Relaxed structures: GeFe2O4

In GeFe2O4, one Ge atom in 4 was replaced by Al, Ga or Sb. All runs used one cell of 28 atoms, in which the atoms and the lattice relaxed.

GeFe2O4 (I41/amd), spin-polarized, relaxed in LDA (VASP):
{"group": "I4_1/amd", "origin": 2, "cell": {"a": 5.84, "c": 8.262}, "sites": [["Fe", "8d", 0, 0, 0.5], ["Ge", "4a", 0, 0.25, 0.875], ["O", "16h", 0, 0.0019, 0.7509]]}

Al substituting for Ge in GeFe2O4 (I41/amd), 1 in 4, spin-polarized, relaxed in LDA (VASP):
{"group": "P-4m2", "cell": {"a": 5.826, "c": 8.239}, "sites": [["Al", "1a", 0, 0, 0], ["Fe", "4j", 0, 0.2505, 0.6299], ["Fe", "4k", 0.2424, 0.5, 0.8754], ["Ge", "1c", 0.5, 0.5, 0.5], ["Ge", "2g", 0, 0.5, 0.2496], ["O", "4j", 0, 0.2481, 0.876], ["O", "4j", 0, 0.2524, 0.376], ["O", "4k", 0.2506, 0.5, 0.1267], ["O", "4k", 0.2517, 0.5, 0.624]]}

Ga substituting for Ge in GeFe2O4 (I41/amd), 1 in 4, spin-polarized, relaxed in LDA (VASP):
{"group": "P-4m2", "cell": {"a": 5.844, "c": 8.267}, "sites": [["Fe", "4j", 0, 0.2505, 0.6267], ["Fe", "4k", 0.2479, 0.5, 0.8758], ["Ga", "1a", 0, 0, 0], ["Ge", "1c", 0.5, 0.5, 0.5], ["Ge", "2g", 0, 0.5, 0.2499], ["O", "4j", 0, 0.2524, 0.3752], ["O", "4j", 0, 0.2569, 0.8709], ["O", "4k", 0.2491, 0.5, 0.1265], ["O", "4k", 0.2521, 0.5, 0.6235]]}

Sb substituting for Ge in GeFe2O4 (I41/amd), 1 in 4, spin-polarized, relaxed in LDA (VASP):
{"group": "P-4m2", "cell": {"a": 5.896, "c": 8.374}, "sites": [["Fe", "4j", 0, 0.2504, 0.6153], ["Fe", "4k", 0.2652, 0.5, 0.872], ["Ge", "1c", 0.5, 0.5, 0.5], ["Ge", "2g", 0, 0.5, 0.2497], ["O", "4j", 0, 0.2519, 0.3715], ["O", "4j", 0, 0.2768, 0.8563], ["O", "4k", 0.2433, 0.5, 0.1233], ["O", "4k", 0.2535, 0.5, 0.6215], ["Sb", "1a", 0, 0, 0]]}
